NaMgAgF6 (P312)

This crystal was derived from NaMgCuF6 (P312) by replacing Cu by Ag.

How was it computed?
The geometry is from r2SCAN (our DFT code, 500 eV cutoff) under symmetry constraints. Values from the hybrid HSE06 (our DFT code), PBEsol (our DFT code) and the machine-learned potential SevenNet-l3i5 follow a separate relaxation.

Computing times, on virtual CPUs of a shared AMD EPYC server
Method | k-points | One run
r2SCAN (our DFT code) | 8×8×7 | 65 s on 1 CPU
PBEsol (our DFT code) | 8×8×7 | 40 s on 1 CPU
r2SCAN+SOC (VASP) | 8×8×7 | not given
SCAN (VASP) | 8×8×7 | not given
TASK (VASP) | 8×8×7 | not given
HSE06 (our DFT code) | 8×8×7 | 60 s on 8 CPUs
SevenNet-l3i5 | n/a | under 1 s on 1 CPU
One run is the wall time to compute the 9-atom cell from scratch, at fixed geometry with those k-points, plus any analysis of its bands, orbitals and charges, which differs between methods.

HSE06 tends to make a metal's bands too wide and its moments too large, so a GGA is often nearer to measurement. The density of states is a broadened average over interpolated bands, and can be 20% or more from the value at the Fermi level itself. A review of the runs doubts the band gap and density of states, as a missing or small moment may come from starting with too little spin, or none. A review of the runs doubts the highest phonon at Γ from HSE06 (our DFT code), as the run may have ended in a false, metastable or unconverged electronic or spin state.

Where are the atoms?
The crystal is trigonal (P312). Its primitive cell in extended XYZ format, in Å:
9
Lattice="5.3753 0 0 -2.6876 4.6551 0 0 0 4.7239" pbc="T T T"
F 4.36 1.626 1.286
F 1.787 2.963 1.286
F 1.916 0.066 1.286
F 3.46 0.066 3.438
F 1.015 1.626 3.438
F 3.588 2.963 3.438
Na 0 0 0
Mg 2.688 1.552 2.362
Ag 0 3.103 2.362

What is known of its stability?
At 0 K, r2SCAN finds it unstable, with imaginary vibration at the zone centre (down to 142i cm⁻¹).

What does the calculation predict?
Property | r2SCAN | HSE06 | PBEsol | SevenNet-l3i5
Formation energy (eV/atom) | −2.377 | −2.121 | −2.178 | −2.272
Volume per atom (Å³) | 13.13 | 13.64 | 13.49 | 14.12
Bulk modulus (GPa) | n/a | n/a | n/a | 34
Density of states at E_F (states/eV per atom) | 1.13 | 1.03 | 1.14 | n/a
Highest phonon at Γ (cm⁻¹) | 448 | 811 | 435 | 410

It has no band gap in r2SCAN, and the states at the Fermi level are mainly F p and Ag d. It has none in HSE06 either. The hybrid HISS in our DFT code has no result, as its electronic state failed the program's own checks.